Relaxed structures: LiAgAl2Se4

In LiAgAl2Se4, one Ag atom in 5 was replaced by Cd or Hg. All runs used one cell of 40 atoms, in which the atoms and the lattice relaxed.

LiAgAl2Se4 (I-42m), relaxed in vdW-DF2 (VASP):
{"group": "I-42m", "cell": {"a": 5.702, "c": 12.682}, "sites": [["Ag", "2b", 0, 0, 0.5], ["Al", "4d", 0, 0.5, 0.25], ["Li", "2a", 0, 0, 0], ["Se", "8i", 0.2367, 0.2367, 0.1367]]}

LiAgAl2Se4 (I-42m), relaxed in r2SCAN+rVV10 (our DFT code):
{"group": "I-42m", "cell": {"a": 5.52, "c": 12.279}, "sites": [["Ag", "2b", 0, 0, 0.5], ["Al", "4d", 0, 0.5, 0.25], ["Li", "2a", 0, 0, 0], ["Se", "8i", 0.2399, 0.2399, 0.1356]]}

Cd substituting for Ag in LiAgAl2Se4 (I-42m), 1 in 5, relaxed in r2SCAN (our DFT code):
{"group": "I-4", "cell": {"a": 12.526, "c": 12.284}, "sites": [["Ag", "8g", 0.0988, 0.7006, 0.0011], ["Al", "2c", 0, 0.5, 0.25], ["Al", "2d", 0, 0.5, 0.75], ["Al", "8g", 0.0977, 0.2019, 0.2502], ["Al", "8g", 0.1033, 0.2016, 0.7499], ["Cd", "2b", 0, 0, 0.5], ["Li", "2a", 0, 0, 0], ["Li", "8g", 0.1019, 0.6965, 0.4986], ["Se", "8g", 0.044, 0.3486, 0.3647], ["Se", "8g", 0.0491, 0.8565, 0.1373], ["Se", "8g", 0.0518, 0.8425, 0.6356], ["Se", "8g", 0.055, 0.3519, 0.863], ["Se", "8g", 0.2465, 0.2535, 0.136]]}

Cd substituting for Ag in LiAgAl2Se4 (I-42m), 1 in 5, relaxed in PBEsol (our DFT code):
{"group": "I-4", "cell": {"a": 12.478, "c": 12.142}, "sites": [["Ag", "8g", 0.0987, 0.7008, 0.0014], ["Al", "2c", 0, 0.5, 0.25], ["Al", "2d", 0, 0.5, 0.75], ["Al", "8g", 0.0979, 0.2023, 0.2499], ["Al", "8g", 0.1032, 0.2015, 0.7501], ["Cd", "2b", 0, 0, 0.5], ["Li", "2a", 0, 0, 0], ["Li", "8g", 0.102, 0.6963, 0.4985], ["Se", "8g", 0.0446, 0.3489, 0.367], ["Se", "8g", 0.049, 0.8561, 0.135], ["Se", "8g", 0.0522, 0.842, 0.6339], ["Se", "8g", 0.0542, 0.3515, 0.8653], ["Se", "8g", 0.2469, 0.253, 0.1336]]}

Cd substituting for Ag in LiAgAl2Se4 (I-42m), 1 in 5, relaxed in vdW-DF2 (VASP):
{"group": "I-4", "cell": {"a": 12.882, "c": 12.644}, "sites": [["Ag", "8g", 0.0986, 0.7007, 0.0009], ["Al", "2c", 0, 0.5, 0.25], ["Al", "2d", 0, 0.5, 0.75], ["Al", "8g", 0.098, 0.2022, 0.2499], ["Al", "8g", 0.103, 0.2014, 0.7502], ["Cd", "2b", 0, 0, 0.5], ["Li", "2a", 0, 0, 0], ["Li", "8g", 0.1016, 0.6966, 0.4984], ["Se", "8g", 0.0419, 0.3481, 0.3641], ["Se", "8g", 0.048, 0.8587, 0.1377], ["Se", "8g", 0.0528, 0.8404, 0.6357], ["Se", "8g", 0.0577, 0.3527, 0.8627], ["Se", "8g", 0.2439, 0.7461, 0.3636]]}

Cd substituting for Ag in LiAgAl2Se4 (I-42m), 1 in 5, relaxed in r2SCAN+rVV10 (our DFT code):
{"group": "I-4", "cell": {"a": 12.478, "c": 12.2}, "sites": [["Ag", "8g", 0.0986, 0.7006, 0.0013], ["Al", "2c", 0, 0.5, 0.25], ["Al", "2d", 0, 0.5, 0.75], ["Al", "8g", 0.0977, 0.2019, 0.2501], ["Al", "8g", 0.1033, 0.2017, 0.7499], ["Cd", "2b", 0, 0, 0.5], ["Li", "2a", 0, 0, 0], ["Li", "8g", 0.102, 0.6966, 0.4986], ["Se", "8g", 0.0436, 0.3485, 0.3654], ["Se", "8g", 0.049, 0.857, 0.1365], ["Se", "8g", 0.052, 0.8419, 0.6349], ["Se", "8g", 0.0553, 0.352, 0.8638], ["Se", "8g", 0.2462, 0.7464, 0.3648]]}

Hg substituting for Ag in LiAgAl2Se4 (I-42m), 1 in 5, relaxed in r2SCAN (our DFT code):
{"group": "I-4", "cell": {"a": 12.4, "c": 12.528}, "sites": [["Ag", "8g", 0.1015, 0.303, 0.0027], ["Al", "2c", 0, 0.5, 0.25], ["Al", "2d", 0, 0.5, 0.75], ["Al", "8g", 0.101, 0.7993, 0.2438], ["Al", "8g", 0.1013, 0.7965, 0.7574], ["Hg", "2b", 0, 0, 0.5], ["Li", "2a", 0, 0, 0], ["Li", "8g", 0.0944, 0.2964, 0.4997], ["Se", "8g", 0.0461, 0.6526, 0.6395], ["Se", "8g", 0.0483, 0.1466, 0.8677], ["Se", "8g", 0.0549, 0.1608, 0.3507], ["Se", "8g", 0.057, 0.6451, 0.134], ["Se", "8g", 0.2399, 0.2474, 0.6346]]}

Hg substituting for Ag in LiAgAl2Se4 (I-42m), 1 in 5, relaxed in PBEsol (our DFT code):
{"group": "I-4", "cell": {"a": 12.362, "c": 12.365}, "sites": [["Ag", "8g", 0.1008, 0.303, 0.0029], ["Al", "2c", 0, 0.5, 0.25], ["Al", "2d", 0, 0.5, 0.75], ["Al", "8g", 0.1011, 0.7961, 0.7576], ["Al", "8g", 0.1015, 0.799, 0.2437], ["Hg", "2b", 0, 0, 0.5], ["Li", "2a", 0, 0, 0], ["Li", "8g", 0.094, 0.2962, 0.4999], ["Se", "8g", 0.0466, 0.6523, 0.6372], ["Se", "8g", 0.0486, 0.147, 0.8699], ["Se", "8g", 0.0544, 0.1595, 0.3534], ["Se", "8g", 0.0572, 0.6449, 0.1317], ["Se", "8g", 0.2406, 0.2473, 0.632]]}

Hg substituting for Ag in LiAgAl2Se4 (I-42m), 1 in 5, relaxed in vdW-DF2 (VASP):
{"group": "I-4", "cell": {"a": 12.785, "c": 12.843}, "sites": [["Ag", "8g", 0.1013, 0.3023, 0.0019], ["Al", "2c", 0, 0.5, 0.25], ["Al", "2d", 0, 0.5, 0.75], ["Al", "8g", 0.101, 0.7992, 0.2447], ["Al", "8g", 0.101, 0.7968, 0.7563], ["Hg", "2b", 0, 0, 0.5], ["Li", "2a", 0, 0, 0], ["Li", "8g", 0.0958, 0.2979, 0.5003], ["Se", "8g", 0.0435, 0.6532, 0.6395], ["Se", "8g", 0.0475, 0.1437, 0.8664], ["Se", "8g", 0.0556, 0.1636, 0.3518], ["Se", "8g", 0.0587, 0.6448, 0.1347], ["Se", "8g", 0.2385, 0.2489, 0.6353]]}

Hg substituting for Ag in LiAgAl2Se4 (I-42m), 1 in 5, relaxed in r2SCAN+rVV10 (our DFT code):
{"group": "I-4", "cell": {"a": 12.351, "c": 12.445}, "sites": [["Ag", "8g", 0.1016, 0.3033, 0.0031], ["Al", "2c", 0, 0.5, 0.25], ["Al", "2d", 0, 0.5, 0.75], ["Al", "8g", 0.1011, 0.7994, 0.2435], ["Al", "8g", 0.1012, 0.7962, 0.7579], ["Hg", "2b", 0, 0, 0.5], ["Li", "2a", 0, 0, 0], ["Li", "8g", 0.0937, 0.2958, 0.4995], ["Se", "8g", 0.0459, 0.6527, 0.6389], ["Se", "8g", 0.0481, 0.1465, 0.8688], ["Se", "8g", 0.055, 0.1608, 0.3509], ["Se", "8g", 0.0577, 0.6448, 0.1332], ["Se", "8g", 0.2391, 0.2473, 0.6337]]}
